Relaxed structures: Ge6Si

The amount of Ga in Ge6Si was varied, by putting it in place of one Ge atom (site 3 of 12) in cells of 28 and 14 atoms. In each cell the atoms and the lattice relaxed.

Ge6Si (Cm), relaxed in PBEsol (GPAW):
{"group": "Cm", "cell": {"a": 13.241, "b": 4.0, "c": 11.961, "beta": 95.7}, "sites": [["Ge", "2a", 0.0023, 0, 0.9996], ["Ge", "2a", 0.0365, 0, 0.3924], ["Ge", "2a", 0.0746, 0.5, 0.2852], ["Ge", "2a", 0.1074, 0.5, 0.6813], ["Ge", "2a", 0.1426, 0, 0.5729], ["Ge", "2a", 0.2134, 0.5, 0.8626], ["Ge", "2a", 0.2841, 0, 0.1433], ["Ge", "2a", 0.3208, 0, 0.5328], ["Ge", "2a", 0.3557, 0.5, 0.4238], ["Ge", "2a", 0.392, 0.5, 0.8217], ["Ge", "2a", 0.4272, 0, 0.7133], ["Ge", "2a", 0.4645, 0, 0.107], ["Si", "2a", 0.1789, 0, 0.9664], ["Si", "2a", 0.2501, 0.5, 0.2477]]}

Ga substituting for Ge (site 3 of 12) in Ge6Si (Cm), 4.17% Ga, relaxed in PBEsol (GPAW):
28
Lattice="6.6302 1.9843 0.0091 -0.0073 7.9611 0.0086 -1.1971 3.9945 11.9571" pbc="T T T"
Ge 0.046 3.993 0.009
Ge 6.032 3.968 1.294
Ge 6.007 7.957 1.311
Ge 3.597 3.982 1.731
Ga 3.589 7.963 1.71
Si 3.037 5.973 2.987
Si 3.016 9.945 2.981
Ge 0.66 2.014 3.402
Ge 0.671 5.963 3.385
Ge -0.005 3.992 4.706
Ge 0.004 7.959 4.675
Ge 4.201 5.959 5.082
Ge 4.202 9.971 5.069
Ge 3.619 3.976 6.418
Ge 3.607 7.967 6.385
Ge 1.203 3.987 6.845
Ge 1.193 7.973 6.82
Ge 0.595 5.989 8.144
Ge 0.596 9.946 8.156
Ge 4.802 7.97 8.535
Ge 4.806 11.947 8.565
Ge 4.201 5.98 9.855
Ge 4.205 9.95 9.869
Ge 1.782 5.977 10.296
Ge 1.779 9.967 10.313
Si 1.223 7.964 11.567
Si 1.215 11.955 11.566
Ge -1.156 11.946 11.949

Ga substituting for Ge (site 3 of 12) in Ge6Si (Cm), 8.33% Ga, relaxed in PBEsol (GPAW):
14
Lattice="-0.0067 -3.9923 -0.0071 -6.6484 1.985 0.0099 1.2209 -0.0192 -11.9214" pbc="T T T"
Ge -5.362 -2.025 -11.913
Ge 0.605 -2.016 -10.653
Ga -1.816 -2.017 -10.221
Si -2.411 -0.025 -8.935
Ge -4.768 -0.024 -8.535
Ge -5.456 -2.022 -7.259
Ge -1.228 -0.009 -6.855
Ge -1.824 -2.008 -5.538
Ge -4.244 -2.01 -5.119
Ge -4.847 -0.015 -3.815
Ge -0.619 -1.999 -3.394
Ge -1.223 -0.005 -2.093
Ge -3.652 -0.009 -1.659
Si -4.218 -2.008 -0.422
